Relaxed structures: PdAl

Shear strain was applied to PdAl between [110] and [001]. The strain is the decrease of the right angle between them, in hundredths of a radian. Only the atoms relaxed in the strained cells.

PdAl (Pm-3m), relaxed in AM05 (VASP):
{"group": "Pm-3m", "cell": {"a": 3.041}, "sites": [["Al", "1b", 0.5, 0.5, 0.5], ["Pd", "1a", 0, 0, 0]]}

PdAl (Pm-3m), +1.12% shear strain between [110] and [001], relaxed in r2SCAN (our DFT code):
{"group": "C2/m", "cell": {"a": 4.316, "b": 4.316, "c": 3.052, "beta": 90.64}, "sites": [["Al", "2d", 0, 0.5, 0.5], ["Pd", "2a", 0, 0, 0]]}

PdAl (Pm-3m), +1.12% shear strain between [110] and [001], relaxed in PBEsol (our DFT code):
{"group": "C2/m", "cell": {"a": 4.303, "b": 4.303, "c": 3.043, "beta": 90.64}, "sites": [["Al", "2d", 0, 0.5, 0.5], ["Pd", "2a", 0, 0, 0]]}

PdAl (Pm-3m), +1.12% shear strain between [110] and [001], relaxed in AM05 (VASP):
{"group": "C2/m", "cell": {"a": 4.301, "b": 4.301, "c": 3.041, "beta": 90.64}, "sites": [["Al", "2d", 0, 0.5, 0.5], ["Pd", "2a", 0, 0, 0]]}

PdAl (Pm-3m), +1.12% shear strain between [110] and [001], relaxed in TM (VASP):
{"group": "C2/m", "cell": {"a": 4.304, "b": 4.304, "c": 3.044, "beta": 90.64}, "sites": [["Al", "2d", 0, 0.5, 0.5], ["Pd", "2a", 0, 0, 0]]}

PdAl (Pm-3m), +1.12% shear strain between [110] and [001], relaxed in SCAN (VASP):
{"group": "C2/m", "cell": {"a": 4.287, "b": 4.287, "c": 3.031, "beta": 90.64}, "sites": [["Al", "2d", 0, 0.5, 0.5], ["Pd", "2a", 0, 0, 0]]}

PdAl (Pm-3m), +1.12% shear strain between [110] and [001], relaxed in HSE06 (our DFT code):
{"group": "C2/m", "cell": {"a": 4.315, "b": 4.315, "c": 3.051, "beta": 90.64}, "sites": [["Al", "2d", 0, 0.5, 0.5], ["Pd", "2a", 0, 0, 0]]}

PdAl (Pm-3m), +1.12% shear strain between [110] and [001], relaxed in HSEsol (our DFT code):
{"group": "C2/m", "cell": {"a": 4.285, "b": 4.285, "c": 3.03, "beta": 90.64}, "sites": [["Al", "2d", 0, 0.5, 0.5], ["Pd", "2a", 0, 0, 0]]}

PdAl (Pm-3m), +2.25% shear strain between [110] and [001], relaxed in r2SCAN (our DFT code):
{"group": "C2/m", "cell": {"a": 4.316, "b": 4.316, "c": 3.052, "beta": 91.29}, "sites": [["Al", "2d", 0, 0.5, 0.5], ["Pd", "2a", 0, 0, 0]]}

PdAl (Pm-3m), +2.25% shear strain between [110] and [001], relaxed in PBEsol (our DFT code):
{"group": "C2/m", "cell": {"a": 4.303, "b": 4.303, "c": 3.043, "beta": 91.29}, "sites": [["Al", "2d", 0, 0.5, 0.5], ["Pd", "2a", 0, 0, 0]]}

PdAl (Pm-3m), +2.25% shear strain between [110] and [001], relaxed in AM05 (VASP):
{"group": "C2/m", "cell": {"a": 4.301, "b": 4.301, "c": 3.041, "beta": 91.29}, "sites": [["Al", "2d", 0, 0.5, 0.5], ["Pd", "2a", 0, 0, 0]]}

PdAl (Pm-3m), +2.25% shear strain between [110] and [001], relaxed in TM (VASP):
{"group": "C2/m", "cell": {"a": 4.305, "b": 4.304, "c": 3.044, "beta": 91.29}, "sites": [["Al", "2d", 0, 0.5, 0.5], ["Pd", "2a", 0, 0, 0]]}

PdAl (Pm-3m), +2.25% shear strain between [110] and [001], relaxed in SCAN (VASP):
{"group": "C2/m", "cell": {"a": 4.287, "b": 4.287, "c": 3.031, "beta": 91.29}, "sites": [["Al", "2d", 0, 0.5, 0.5], ["Pd", "2a", 0, 0, 0]]}

PdAl (Pm-3m), +2.25% shear strain between [110] and [001], relaxed in HSE06 (our DFT code):
{"group": "C2/m", "cell": {"a": 4.315, "b": 4.315, "c": 3.051, "beta": 91.29}, "sites": [["Al", "2d", 0, 0.5, 0.5], ["Pd", "2a", 0, 0, 0]]}

PdAl (Pm-3m), +2.25% shear strain between [110] and [001], relaxed in HSEsol (our DFT code):
{"group": "C2/m", "cell": {"a": 4.285, "b": 4.285, "c": 3.03, "beta": 91.29}, "sites": [["Al", "2d", 0, 0.5, 0.5], ["Pd", "2a", 0, 0, 0]]}

PdAl (Pm-3m), +3.38% shear strain between [110] and [001], relaxed in r2SCAN (our DFT code):
{"group": "C2/m", "cell": {"a": 4.316, "b": 4.316, "c": 3.052, "beta": 91.94}, "sites": [["Al", "2d", 0, 0.5, 0.5], ["Pd", "2a", 0, 0, 0]]}

PdAl (Pm-3m), +3.38% shear strain between [110] and [001], relaxed in PBEsol (our DFT code):
{"group": "C2/m", "cell": {"a": 4.304, "b": 4.303, "c": 3.043, "beta": 91.94}, "sites": [["Al", "2d", 0, 0.5, 0.5], ["Pd", "2a", 0, 0, 0]]}

PdAl (Pm-3m), +3.38% shear strain between [110] and [001], relaxed in AM05 (VASP):
{"group": "C2/m", "cell": {"a": 4.302, "b": 4.301, "c": 3.042, "beta": 91.94}, "sites": [["Al", "2d", 0, 0.5, 0.5], ["Pd", "2a", 0, 0, 0]]}

PdAl (Pm-3m), +3.38% shear strain between [110] and [001], relaxed in TM (VASP):
{"group": "C2/m", "cell": {"a": 4.305, "b": 4.304, "c": 3.044, "beta": 91.94}, "sites": [["Al", "2d", 0, 0.5, 0.5], ["Pd", "2a", 0, 0, 0]]}

PdAl (Pm-3m), +3.38% shear strain between [110] and [001], relaxed in SCAN (VASP):
{"group": "C2/m", "cell": {"a": 4.287, "b": 4.287, "c": 3.032, "beta": 91.94}, "sites": [["Al", "2d", 0, 0.5, 0.5], ["Pd", "2a", 0, 0, 0]]}

PdAl (Pm-3m), +3.38% shear strain between [110] and [001], relaxed in HSE06 (our DFT code):
{"group": "C2/m", "cell": {"a": 4.316, "b": 4.315, "c": 3.052, "beta": 91.94}, "sites": [["Al", "2d", 0, 0.5, 0.5], ["Pd", "2a", 0, 0, 0]]}

PdAl (Pm-3m), +3.38% shear strain between [110] and [001], relaxed in HSEsol (our DFT code):
{"group": "C2/m", "cell": {"a": 4.286, "b": 4.285, "c": 3.03, "beta": 91.94}, "sites": [["Al", "2d", 0, 0.5, 0.5], ["Pd", "2a", 0, 0, 0]]}
